Computed properties of Sr2CaCoS6 (P21/c)

This crystal was modelled from Sr2CaIrO6 (P21/c) by replacing O by S, then replacing Ir by Co.

Structure relaxed by r2SCAN in our DFT code. Also run on that structure: the hybrid HSE06 (VASP). Relaxed separately: PBEsol (our DFT code).

Computing times, on virtual CPUs of a shared AMD EPYC server
Method | k-points | One run
r2SCAN (our DFT code) | 6×4×3 | 2.9 min on 2 CPUs
PBEsol (our DFT code) | 6×4×3 | 89 s on 2 CPUs
r2SCAN+rVV10 (our DFT code) | 6×4×3 | 2 min on 2 CPUs
HSE06 (VASP) | 3×2×2 | not given
PBEsol+DMFT (w2dynamics) | 6×6×4 | not given
One run is the wall time to compute the 20-atom cell from scratch, at fixed geometry with those k-points, plus any analysis of its bands, orbitals and charges, which differs between methods. DMFT's k-points and times are for primitive cells, which can have fewer atoms, and one run covers its bands and all the iterations of its loop.

The formation energy's elemental references include the S8 molecule. The density of states is a broadened average over interpolated bands, and can be 20% or more from the value at the Fermi level itself. Bulk Sr2CaCoS6 was computed with parallel spins. At its relaxed geometry under PBEsol, one antiparallel start ends within 15 meV per magnetic atom, so the true order is left open. That test may not hold for r2SCAN, which finds much larger moments. A review of the runs doubts the band gap from HSE06 (VASP), as the run may have ended in a false, metastable or unconverged electronic or spin state.

data_Sr2CaCoS6
_symmetry_space_group_name_H-M 'P21/c'
_symmetry_Int_Tables_number 14
_cell_length_a 5.687
_cell_length_b 7.417
_cell_length_c 11.695
_cell_angle_alpha 90
_cell_angle_beta 116.09
_cell_angle_gamma 90
loop_
_atom_site_label
_atom_site_fract_x
_atom_site_fract_y
_atom_site_fract_z
S1 0.7598 0.4774 0.23
S2 0.1344 0.3926 0.011
S3 0.4572 0.8019 0.0248
Ca1 0 0 0
Sr1 0.7139 0.0858 0.2436
Co1 0.5 0 0.5

At 0 K, PBEsol finds it unstable, with imaginary vibration at the zone centre (down to 94i cm⁻¹).

Property | r2SCAN | HSE06 | PBEsol
Band gap (eV) | 0.28 | 0.00 | 0.00
Formation energy (eV/atom) | −1.395 | n/a | −1.257
Spin moment per atom (μB) | 0.10 | 0.10 | 0.09
Volume per atom (Å³) | 22.15 | n/a | 21.02
Bulk modulus (GPa) | 56 | n/a | 53
Density of states within 0.4 eV of E_F (states/eV per atom) | n/a | n/a | 0.71

The r2SCAN gap is so narrow that the bands may be crossed or inverted. Dynamical mean-field theory (PBEsol+DMFT in w2dynamics; U = 7.3 eV and J = 0.88 eV on Co d; a static U of 3 eV on S p) describes the paramagnet at 600 K. Such results depend on U and J, and some true Mott insulators stay metals. The paramagnet is a metal whose quasiparticles are damped, so its mass enhancement is rough. It has a mass enhancement of 2.1 and unscreened d moments of up to 0.9 μB.